Trigonal Pb3Hf2SnO9 from first principles

The starting structure is that of Pb3Zr2TiO9 (P3m1), with Zr replaced by Hf and Ti replaced by Sn.

PBEsol: plane-wave DFT (VASP), gave the structure
HSE06@PBE: hybrid DFT (GPAW), at the PBEsol geometry
MACE-MPA-0: machine-learned potential, relaxed for itself

Computing times, on virtual CPUs of a shared server
Method | k-points | One run
PBEsol (VASP) | 5×5×4 | not given
r2SCAN (VASP) | 5×5×4 | not given
HSE06@PBE (GPAW) | 3×3×2 | 5.7 min on 4 CPUs
MACE-MPA-0 | n/a | under 1 s on 1 CPU
One run is the wall time to compute the 15-atom cell from scratch, at fixed geometry with those k-points, plus any analysis of its bands, orbitals and charges, which differs between methods.

The HSE06@PBE k-mesh misses a band edge, which was reached by a step of 0.76 eV along the PBEsol bands. Spin-orbit coupling is left out of the properties listed below, though the crystal holds Pb.

The crystal is trigonal (P3m1). Its primitive cell in extended XYZ format, in Å:
15
Lattice="5.7996 0 0 -2.8998 5.0226 0 0 0 7.2028" pbc="T T T"
O 2.9 0.074 3.513
O 2.9 3.42 5.924
O 0 1.749 1.118
O 1.514 2.474 3.513
O 4.411 0.802 5.924
O -1.385 4.148 1.118
O 4.285 2.474 3.513
O 1.388 0.802 5.924
O 1.385 4.148 1.118
Sn 0 3.348 2.477
Hf 2.9 1.674 4.904
Hf 0 0 0.104
Pb 0 3.348 6.423
Pb 2.9 1.674 1.653
Pb 0 0 4.027

At 0 K, MACE-MPA-0 finds a vibration that is very soft or unstable.

Band gap (eV): PBEsol gives 2.97, HSE06@PBE gives 4.16
Formation energy (eV/atom): PBEsol gives −2.281, MACE-MPA-0 gives −2.341
Volume per atom (Å³): PBEsol gives 13.99, MACE-MPA-0 gives 14.54
Bulk modulus (GPa): MACE-MPA-0 gives 130
Harmonic-mean electron mass (m_e): PBEsol gives 0.347
Harmonic-mean hole mass (m_e): PBEsol gives 0.87

In PBEsol the gap is direct; the valence edge is mainly O p and Pb s.